Relaxed structures: Na2NbNO6

Hydrostatic pressure was applied to Na2NbNO6. The atoms and the lattice relaxed at each pressure.

Na2NbNO6 (R32), unstable to distortion according to a learned potential, relaxed in PBEsol (VASP):
{"group": "R32", "cell": {"a": 5.57, "c": 16.005}, "sites": [["N", "3b", 0, 0, 0.5], ["Na", "6c", 0, 0, 0.2558], ["Nb", "3a", 0, 0, 0], ["O", "9d", 0, 0.3209, 0], ["O", "9e", 0, 0.7726, 0.5]]}

Na2NbNO6 (R32), at 2.5 GPa, relaxed in PBEsol (VASP):
{"group": "R32", "cell": {"a": 5.437, "c": 15.32}, "sites": [["N", "3b", 0, 0, 0.5], ["Na", "6c", 0, 0, 0.2508], ["Nb", "3a", 0, 0, 0], ["O", "9d", 0, 0.3281, 0], ["O", "9e", 0, 0.7674, 0.5]]}

Na2NbNO6 (R32), at 5 GPa, relaxed in PBEsol (VASP):
{"group": "R32", "cell": {"a": 5.354, "c": 14.874}, "sites": [["N", "3b", 0, 0, 0.5], ["Na", "6c", 0, 0, 0.248], ["Nb", "3a", 0, 0, 0], ["O", "9d", 0, 0.3328, 0], ["O", "9e", 0, 0.7641, 0.5]]}

Na2NbNO6 (R32), at 7.5 GPa, relaxed in PBEsol (VASP):
{"group": "R32", "cell": {"a": 5.293, "c": 14.535}, "sites": [["N", "3b", 0, 0, 0.5], ["Na", "6c", 0, 0, 0.246], ["Nb", "3a", 0, 0, 0], ["O", "9d", 0, 0.3362, 0], ["O", "9e", 0, 0.7617, 0.5]]}

Na2NbNO6 (R32), at 10 GPa, relaxed in PBEsol (VASP):
{"group": "R32", "cell": {"a": 5.244, "c": 14.252}, "sites": [["N", "3b", 0, 0, 0.5], ["Na", "6c", 0, 0, 0.2445], ["Nb", "3a", 0, 0, 0], ["O", "9d", 0, 0.3389, 0], ["O", "9e", 0, 0.7598, 0.5]]}
